Computed properties of In4SSe5 (C2/m)

In4SSe5 was modelled from Bi4SSe5 (C2/m) by replacing Bi by In.

Structure relaxed by r2SCAN in our DFT code. Relaxed separately: PBEsol (our DFT code), the machine-learned potential PET-MAD-S 1.6 and the hybrid HSE06 (our DFT code).

Computing times, on virtual CPUs of a shared AMD EPYC server
Method | k-points | One run
r2SCAN (our DFT code) | 8×4×8 | 2.3 min on 1 CPU
PBEsol (our DFT code) | 8×4×8 | 66 s on 1 CPU
r2SCAN+D3(BJ) (our DFT code) | 8×4×8 | 53 s on 2 CPUs
HSE06 (our DFT code) | 8×4×8 | 68 s on 12 CPUs
HSE06 (VASP) | 8×4×8 | not given
PET-MAD-S 1.6 | n/a | under 1 s on 1 CPU
One run is the wall time to compute the 10-atom cell from scratch, at fixed geometry with those k-points, plus any analysis of its bands, orbitals and charges, which differs between methods. HSE06 (VASP) takes its exact exchange from every second k-point along each axis.

A machine-learned potential finds that this structure, once disturbed, distorts and gains at least 44 meV per atom. The formation energy's elemental references include the S8 molecule. The density of states is a broadened average over interpolated bands, and can be 20% or more from the value at the Fermi level itself.

Formation energy (eV/atom): r2SCAN gives −0.624, PBEsol gives −0.449, PET-MAD-S 1.6 gives −0.627, HSE06 gives −0.547
Volume per atom (Å³): r2SCAN gives 25.68, PBEsol gives 24.99, PET-MAD-S 1.6 gives 25.55, HSE06 gives 25.70
Bulk modulus (GPa): PET-MAD-S 1.6 gives 44
Density of states at E_F (states/eV per atom): r2SCAN gives 0.07, PBEsol gives 0.10
Highest phonon at Γ (cm⁻¹): PBEsol gives 215, PET-MAD-S 1.6 gives 227

It has no band gap in r2SCAN, and the states at the Fermi level are mainly Se p.

At 0 K, PBEsol finds it unstable, with imaginary vibration at the zone centre (down to 57i cm⁻¹).

{"space_group": "C2/m (No. 12)", "abc_angstrom": [16.996, 3.931, 8.006], "angles": [90, 106.17, 90], "sites": [["S", "2c", 0, 0, 0.5], ["Se", "2a", 0, 0, 0], ["Se", "4i", 0.3397, 0, 0.63], ["Se", "4i", 0.335, 0, 0.1564], ["In", "4i", 0.1697, 0, 0.6165], ["In", "4i", 0.4961, 0, 0.2393]]}